Rh4Sn7Pb (P-43m)

This crystal was built from RhSn2 (Fm-3m) by replacing 12.5% of the Sn by Pb in an ordered pattern.

We optimised the atoms and lattice with plane-wave r2SCAN in our DFT code, keeping the symmetry. For comparison we relaxed it with the hybrid HSE06 (our DFT code), PBEsol (our DFT code) and the machine-learned potential MACE-MPA-0.

Computing times, on virtual CPUs of a shared AMD EPYC server
Method | k-points | One run
r2SCAN (our DFT code) | 5×5×5 | 46 s on 1 CPU
PBEsol (our DFT code) | 5×5×5 | 33 s on 1 CPU
r2SCAN-L (VASP) | 5×5×5 | not given
HSE06 (our DFT code) | 5×5×5 | 57 s on 8 CPUs
MACE-MPA-0 | n/a | under 1 s on 1 CPU
PBEsol+DMFT (w2dynamics) | 6×6×6 | not given
One run is the wall time to compute the 12-atom cell from scratch, at fixed geometry with those k-points, plus any analysis of its bands, orbitals and charges, which differs between methods. DMFT's k-points and times are for primitive cells, which can have fewer atoms, and one run covers its bands and all the iterations of its loop.

data_Rh4Sn7Pb
_symmetry_space_group_name_H-M 'P-43m'
_symmetry_Int_Tables_number 215
_cell_length_a 6.383
_cell_length_b 6.383
_cell_length_c 6.383
_cell_angle_alpha 90
_cell_angle_beta 90
_cell_angle_gamma 90
loop_
_atom_site_label
_atom_site_fract_x
_atom_site_fract_y
_atom_site_fract_z
Rh1 0.2573 0.2573 0.2573
Pb1 0 0 0
Sn1 0 0.5 0.5
Sn2 0.5 0.5 0.5
Sn3 0 0 0.5

Property | r2SCAN | HSE06 | PBEsol | MACE-MPA-0
Formation energy (eV/atom) | −0.361 | −0.483 | −0.388 | −0.373
Volume per atom (Å³) | 21.67 | 21.42 | 21.36 | 22.13
Bulk modulus (GPa) | n/a | 114 | 111 | 80
Shear modulus (GPa) | n/a | 30 | 34 | 25
Debye temperature from elasticity (K) | n/a | 216 | 231 | 197

It has no band gap in r2SCAN. It has none in HSE06 either. Dynamical mean-field theory (PBEsol+DMFT in w2dynamics; U = 4.5 eV and J = 0.67 eV on Rh d) describes the paramagnet at 600 K. Such results depend on U and J. The paramagnet is a Fermi liquid. It has a mass enhancement of 1.0 and no large unscreened d moment.

At 0 K, r2SCAN finds no imaginary vibration at the zone centre. Its r2SCAN energy of mixing from RhSn2 and RhPb2 in the Fm-3m structure is +7 meV/atom.